Relaxed structures: Zr2Rh2Au

In Zr2Rh2Au, one Zr atom in 12 was replaced by Ti, Nb or Mo. All runs used one cell of 30 atoms, in which the atoms and the lattice relaxed.

Zr2Rh2Au (P4/mbm), relaxed in r2SCAN:
{"group": "P4/mbm", "cell": {"a": 7.401, "c": 3.273}, "sites": [["Au", "2b", 0, 0, 0.5], ["Rh", "4h", 0.1353, 0.3647, 0.5], ["Zr", "4g", 0.1669, 0.6669, 0]]}

Zr2Rh2Au (P4/mbm), relaxed in PBEsol:
{"group": "P4/mbm", "cell": {"a": 7.327, "c": 3.262}, "sites": [["Au", "2b", 0, 0, 0.5], ["Rh", "4h", 0.1351, 0.3649, 0.5], ["Zr", "4g", 0.1672, 0.6672, 0]]}

Zr2Rh2Au (P4/mbm), relaxed in HSE06:
{"group": "P4/mbm", "cell": {"a": 7.45, "c": 3.203}, "sites": [["Au", "2b", 0, 0, 0.5], ["Rh", "4h", 0.1355, 0.3645, 0.5], ["Zr", "4g", 0.166, 0.666, 0]]}

Ti substituting for Zr in Zr2Rh2Au (P4/mbm), 1 in 12, relaxed in r2SCAN:
{"group": "Amm2", "cell": {"a": 9.736, "b": 10.5, "c": 10.414}, "sites": [["Au", "4e", 0.5, 0.2487, 0.2499], ["Au", "8f", 0.1656, 0.2472, 0.2527], ["Rh", "2b", 0.5, 0, 0.1341], ["Rh", "2b", 0.5, 0, 0.8633], ["Rh", "4c", 0.1565, 0, 0.8576], ["Rh", "4c", 0.1697, 0, 0.1322], ["Rh", "4e", 0.5, 0.1353, 0.5017], ["Rh", "8f", 0.1613, 0.1337, 0.5057], ["Ti", "2a", 0, 0, 0.6622], ["Zr", "2a", 0, 0, 0.3322], ["Zr", "4c", 0.3308, 0, 0.6679], ["Zr", "4c", 0.3327, 0, 0.3351], ["Zr", "4d", 0, 0.1662, 0.0008], ["Zr", "8f", 0.3324, 0.1674, 0.9961]]}

Ti substituting for Zr in Zr2Rh2Au (P4/mbm), 1 in 12, relaxed in PBEsol:
{"group": "Amm2", "cell": {"a": 9.696, "b": 10.396, "c": 10.316}, "sites": [["Au", "4e", 0.5, 0.2486, 0.2499], ["Au", "8f", 0.1655, 0.2476, 0.2525], ["Rh", "2b", 0.5, 0, 0.1338], ["Rh", "2b", 0.5, 0, 0.8636], ["Rh", "4c", 0.1561, 0, 0.8584], ["Rh", "4c", 0.1705, 0, 0.1322], ["Rh", "4e", 0.5, 0.135, 0.502], ["Rh", "8f", 0.1611, 0.1335, 0.5052], ["Ti", "2a", 0, 0, 0.6625], ["Zr", "2a", 0, 0, 0.3309], ["Zr", "4c", 0.3306, 0, 0.6684], ["Zr", "4c", 0.3329, 0, 0.3348], ["Zr", "4d", 0, 0.1665, 0.002], ["Zr", "8f", 0.3323, 0.1679, 0.9958]]}

Ti substituting for Zr in Zr2Rh2Au (P4/mbm), 1 in 12, relaxed in HSE06:
{"group": "Amm2", "cell": {"a": 9.55, "b": 10.548, "c": 10.475}, "sites": [["Au", "4e", 0.5, 0.2487, 0.2501], ["Au", "8f", 0.1653, 0.2473, 0.2523], ["Rh", "2b", 0.5, 0, 0.1344], ["Rh", "2b", 0.5, 0, 0.8632], ["Rh", "4c", 0.1579, 0, 0.8579], ["Rh", "4c", 0.1688, 0, 0.1325], ["Rh", "4e", 0.5, 0.1354, 0.5019], ["Rh", "8f", 0.1619, 0.1339, 0.5053], ["Ti", "2a", 0, 0, 0.6623], ["Zr", "2a", 0, 0, 0.3339], ["Zr", "4c", 0.3306, 0, 0.6671], ["Zr", "4c", 0.3326, 0, 0.3358], ["Zr", "4d", 0, 0.1657, 0.9995], ["Zr", "8f", 0.3326, 0.1665, 0.9965]]}

Nb substituting for Zr in Zr2Rh2Au (P4/mbm), 1 in 12, relaxed in r2SCAN:
{"group": "Amm2", "cell": {"a": 9.747, "b": 10.503, "c": 10.441}, "sites": [["Au", "4e", 0.5, 0.2495, 0.2492], ["Au", "8f", 0.1655, 0.2481, 0.2524], ["Nb", "2a", 0, 0, 0.6628], ["Rh", "2b", 0.5, 0, 0.1345], ["Rh", "2b", 0.5, 0, 0.8642], ["Rh", "4c", 0.1586, 0, 0.8595], ["Rh", "4c", 0.1707, 0, 0.1328], ["Rh", "4e", 0.5, 0.1353, 0.5003], ["Rh", "8f", 0.1621, 0.1335, 0.5042], ["Zr", "2a", 0, 0, 0.3298], ["Zr", "4c", 0.3321, 0, 0.6678], ["Zr", "4c", 0.3332, 0, 0.3342], ["Zr", "4d", 0, 0.1665, 0.0033], ["Zr", "8f", 0.3326, 0.1677, 0.9969]]}

Nb substituting for Zr in Zr2Rh2Au (P4/mbm), 1 in 12, relaxed in PBEsol:
{"group": "Amm2", "cell": {"a": 9.713, "b": 10.393, "c": 10.342}, "sites": [["Au", "4e", 0.5, 0.2494, 0.2493], ["Au", "8f", 0.165, 0.2488, 0.252], ["Nb", "2a", 0, 0, 0.6636], ["Rh", "2b", 0.5, 0, 0.1342], ["Rh", "2b", 0.5, 0, 0.8644], ["Rh", "4c", 0.1589, 0, 0.8607], ["Rh", "4c", 0.1713, 0, 0.133], ["Rh", "4e", 0.5, 0.135, 0.5005], ["Rh", "8f", 0.1621, 0.1333, 0.5035], ["Zr", "2a", 0, 0, 0.3289], ["Zr", "4c", 0.3318, 0, 0.6683], ["Zr", "4c", 0.3334, 0, 0.3339], ["Zr", "4d", 0, 0.1668, 0.0041], ["Zr", "8f", 0.3326, 0.1682, 0.9969]]}

Nb substituting for Zr in Zr2Rh2Au (P4/mbm), 1 in 12, relaxed in HSE06:
{"group": "Amm2", "cell": {"a": 9.549, "b": 10.558, "c": 10.502}, "sites": [["Au", "4e", 0.5, 0.2495, 0.2495], ["Au", "8f", 0.1652, 0.2484, 0.2522], ["Nb", "2a", 0, 0, 0.6627], ["Rh", "2b", 0.5, 0, 0.1349], ["Rh", "2b", 0.5, 0, 0.8643], ["Rh", "4c", 0.1601, 0, 0.8594], ["Rh", "4c", 0.1692, 0, 0.133], ["Rh", "4e", 0.5, 0.1354, 0.5005], ["Rh", "8f", 0.1626, 0.1335, 0.5042], ["Zr", "2a", 0, 0, 0.3316], ["Zr", "4c", 0.3322, 0, 0.6668], ["Zr", "4c", 0.3333, 0, 0.335], ["Zr", "4d", 0, 0.1659, 0.0015], ["Zr", "8f", 0.3329, 0.1668, 0.9973]]}

Mo substituting for Zr in Zr2Rh2Au (P4/mbm), 1 in 12, relaxed in r2SCAN:
{"group": "Amm2", "cell": {"a": 9.727, "b": 10.503, "c": 10.419}, "sites": [["Au", "4e", 0.5, 0.2493, 0.249], ["Au", "8f", 0.1654, 0.2474, 0.2536], ["Mo", "2a", 0, 0, 0.6618], ["Rh", "2b", 0.5, 0, 0.134], ["Rh", "2b", 0.5, 0, 0.8639], ["Rh", "4c", 0.1556, 0, 0.8573], ["Rh", "4c", 0.1721, 0, 0.1315], ["Rh", "4e", 0.5, 0.1352, 0.5005], ["Rh", "8f", 0.1596, 0.1323, 0.5059], ["Zr", "2a", 0, 0, 0.3279], ["Zr", "4c", 0.3312, 0, 0.6682], ["Zr", "4c", 0.3334, 0, 0.3344], ["Zr", "4d", 0, 0.1665, 0.0044], ["Zr", "8f", 0.3323, 0.1684, 0.9959]]}

Mo substituting for Zr in Zr2Rh2Au (P4/mbm), 1 in 12, relaxed in PBEsol:
{"group": "Amm2", "cell": {"a": 9.683, "b": 10.394, "c": 10.329}, "sites": [["Au", "4e", 0.5, 0.2492, 0.2491], ["Au", "8f", 0.1645, 0.2484, 0.2529], ["Mo", "2a", 0, 0, 0.6629], ["Rh", "2b", 0.5, 0, 0.1336], ["Rh", "2b", 0.5, 0, 0.8641], ["Rh", "4c", 0.1556, 0, 0.8589], ["Rh", "4c", 0.1734, 0, 0.1319], ["Rh", "4e", 0.5, 0.1349, 0.5009], ["Rh", "8f", 0.1595, 0.1321, 0.5048], ["Zr", "2a", 0, 0, 0.3266], ["Zr", "4c", 0.3305, 0, 0.6688], ["Zr", "4c", 0.3336, 0, 0.3344], ["Zr", "4d", 0, 0.1667, 0.006], ["Zr", "8f", 0.3322, 0.1689, 0.9955]]}

Mo substituting for Zr in Zr2Rh2Au (P4/mbm), 1 in 12, relaxed in HSE06:
{"group": "Amm2", "cell": {"a": 9.54, "b": 10.548, "c": 10.475}, "sites": [["Au", "4e", 0.5, 0.2491, 0.2495], ["Au", "8f", 0.1644, 0.2483, 0.2529], ["Mo", "2a", 0, 0, 0.6625], ["Rh", "2b", 0.5, 0, 0.1343], ["Rh", "2b", 0.5, 0, 0.864], ["Rh", "4c", 0.1576, 0, 0.8575], ["Rh", "4c", 0.1693, 0, 0.132], ["Rh", "4e", 0.5, 0.1355, 0.5009], ["Rh", "8f", 0.1611, 0.1323, 0.5056], ["Zr", "2a", 0, 0, 0.3309], ["Zr", "4c", 0.3311, 0, 0.6671], ["Zr", "4c", 0.3337, 0, 0.3348], ["Zr", "4d", 0, 0.1664, 0.0015], ["Zr", "8f", 0.3325, 0.167, 0.9969]]}
